Relaxed structures: YSc4InN6

In YSc4InN6, one Sc atom in 8 (site 3 of 4) was replaced by Ti, Sn or Hf. All runs used one cell of 24 atoms, in which the atoms and the lattice relaxed.

YSc4InN6 (Cm), relaxed in r2SCAN:
{"group": "Cm", "cell": {"a": 16.818, "b": 3.257, "c": 5.638, "beta": 109.19}, "sites": [["In", "2a", 0.4992, 0, 0.5005], ["N", "2a", 0.0811, 0, 0.4176], ["N", "2a", 0.0826, 0.5, 0.9177], ["N", "2a", 0.2507, 0.5, 0.7623], ["N", "2a", 0.2553, 0, 0.2435], ["N", "2a", 0.4121, 0.5, 0.5871], ["N", "2a", 0.4154, 0, 0.0676], ["Sc", "2a", 0.1685, 0, 0.8387], ["Sc", "2a", 0.3345, 0.5, 0.1648], ["Sc", "2a", 0.3359, 0, 0.671], ["Sc", "2a", 0.498, 0.5, 0.9934], ["Y", "2a", 0.1667, 0.5, 0.3358]]}

Ti substituting for Sc (site 3 of 4) in YSc4InN6 (Cm), 1 in 8, relaxed in r2SCAN:
24
Lattice="3.2342 -5.6126 0.0001 3.2343 5.6127 -0.0017 -1.6191 -2.7462 7.9096" pbc="T T T"
Sc 3.233 -5.575 0.038
Sc 3.235 0.039 0.035
In 1.617 2.804 0.02
N 4.85 -0.854 1.338
N 3.275 -3.794 1.41
N 1.619 -0.774 1.396
N 3.189 1.815 1.412
Sc 3.249 -1.85 2.616
Ti 1.621 0.847 2.618
Sc 4.852 0.949 2.601
Sc 3.216 3.763 2.615
N 1.618 -2.724 3.871
N 4.85 -2.72 3.867
N 0.061 0.003 3.881
N 3.167 0.003 3.875
Sc 1.614 -0.919 5.228
Y 3.241 -3.712 5.265
Sc 4.855 -0.92 5.254
Y 3.227 1.906 5.26
N 1.608 -4.647 6.638
N -0.01 -1.814 6.588
N 3.24 -1.815 6.599
N 1.624 0.971 6.655
In 3.233 0.04 7.905

Ti substituting for Sc (site 3 of 4) in YSc4InN6 (Cm), 1 in 8, relaxed in PBEsol:
24
Lattice="3.2143 -5.5751 -0.0015 3.2154 5.5757 -0.0008 -1.6104 -2.7263 7.858" pbc="T T T"
Sc 3.214 -5.536 0.034
Sc 3.215 0.04 0.033
In 1.608 2.787 0.019
In 4.824 2.77 0
N 4.821 -0.841 1.334
N 3.257 -3.773 1.41
N 1.609 -0.765 1.391
N 3.164 1.797 1.416
Sc 3.227 -1.836 2.593
Ti 1.615 0.851 2.604
Sc 4.823 0.943 2.588
Sc 3.199 3.741 2.594
N 1.608 -2.704 3.843
N 4.82 -2.704 3.837
N 3.147 0.003 3.85
N 0.057 0.001 3.858
Y 3.22 -3.688 5.228
Sc 1.603 -0.914 5.192
Sc 4.824 -0.915 5.212
Y 3.208 1.893 5.224
N -0.011 -1.807 6.543
N 1.597 -4.61 6.588
N 3.219 -1.807 6.553
N 1.614 0.97 6.607

Sn substituting for Sc (site 3 of 4) in YSc4InN6 (Cm), 1 in 8, relaxed in r2SCAN:
24
Lattice="3.2555 -5.6516 0.0086 3.2571 5.6525 -0.0079 -1.6277 -2.776 7.9624" pbc="T T T"
Sc 3.248 -5.64 0.029
In 4.885 -2.822 0.011
Sc 3.263 0.018 0.028
N 1.63 -0.869 1.349
N 4.884 -0.849 1.347
N 3.28 -3.8 1.399
N 3.231 1.85 1.389
Sc 0.004 -1.844 2.632
Sc 3.253 -1.843 2.632
Sc 4.886 0.949 2.618
Sn 1.629 0.938 2.664
N 1.631 -2.741 3.903
N 4.885 -2.742 3.896
N -0.001 -0.034 3.948
N 3.255 -0.032 3.949
Y 0.005 -3.736 5.308
Y 3.252 -3.739 5.31
Sc 1.624 -0.949 5.302
Sc 4.891 -0.929 5.311
N -0.005 -1.838 6.634
N 3.259 -1.842 6.648
N 1.625 -4.692 6.679
N 1.633 0.97 6.679
In 3.255 0.04 7.939

Sn substituting for Sc (site 3 of 4) in YSc4InN6 (Cm), 1 in 8, relaxed in PBEsol:
24
Lattice="3.2375 -5.621 0.0063 3.2392 5.622 -0.0054 -1.6186 -2.7578 7.9129" pbc="T T T"
Sc 3.23 -5.609 0.024
In 4.858 -2.806 0.01
Sc 3.245 0.018 0.026
N 1.621 -0.865 1.338
N 4.857 -0.835 1.343
N 3.258 -3.779 1.392
N 3.218 1.842 1.385
Sc 0.004 -1.832 2.612
Sc 3.234 -1.831 2.613
Sc 4.859 0.947 2.603
Sn 1.62 0.932 2.659
N 1.622 -2.722 3.875
N 4.858 -2.714 3.876
N -0.009 -0.039 3.933
N 3.245 -0.037 3.934
Y 0.006 -3.715 5.273
Y 3.234 -3.718 5.275
Sc 1.615 -0.945 5.271
Sc 4.864 -0.924 5.271
N 1.617 -4.657 6.632
N -0.003 -1.833 6.591
N 3.24 -1.837 6.604
N 1.624 0.972 6.63
In 3.238 0.043 7.888

Hf substituting for Sc (site 3 of 4) in YSc4InN6 (Cm), 1 in 8, relaxed in r2SCAN:
24
Lattice="3.254 -5.6318 0.0026 3.2544 5.632 -0.0046 -1.6297 -2.7594 7.9583" pbc="T T T"
Sc 3.244 -5.614 0.022
Sc 3.265 0.02 0.025
In 4.881 2.804 0.004
N 4.88 -0.86 1.344
N 3.273 -3.796 1.404
N 1.629 -0.838 1.366
N 3.235 1.833 1.4
Sc -0.002 -1.844 2.634
Sc 3.252 -1.843 2.634
Hf 1.626 0.937 2.633
Sc 4.88 0.94 2.626
N 4.88 -2.768 3.876
N 1.627 -2.73 3.903
N 0.027 -0.009 3.927
N 3.224 -0.01 3.925
Y 0.005 -3.719 5.315
Y 3.247 -3.721 5.31
Sc 1.625 -0.931 5.288
Sc 4.883 -0.922 5.291
N -0.008 -1.823 6.634
N 3.256 -1.827 6.642
N 1.62 -4.67 6.676
N 1.63 0.973 6.684
In 3.253 -5.567 7.956

Hf substituting for Sc (site 3 of 4) in YSc4InN6 (Cm), 1 in 8, relaxed in PBEsol:
24
Lattice="3.2352 -5.5973 -0.0002 3.2353 5.5973 -0.0019 -1.6201 -2.7386 7.9062" pbc="T T T"
Sc 3.226 -5.578 0.018
Sc 3.245 0.022 0.025
In 4.853 2.787 0.007
N 4.851 -0.847 1.34
N 3.251 -3.774 1.399
N 1.62 -0.83 1.358
N 3.219 1.821 1.397
Sc 3.233 -1.83 2.613
Hf 1.616 0.934 2.621
Sc 4.852 0.936 2.613
Sc 3.234 3.767 2.612
N 1.617 -2.709 3.875
N 4.852 -2.744 3.851
N 0.024 -0.011 3.905
N 3.208 -0.012 3.904
Y 0.005 -3.695 5.279
Y 3.228 -3.697 5.274
Sc 1.616 -0.925 5.252
Sc 4.854 -0.917 5.253
N 1.611 -4.634 6.625
N -0.008 -1.815 6.589
N 3.237 -1.819 6.594
N 1.62 0.975 6.636
In 3.234 -5.528 7.903
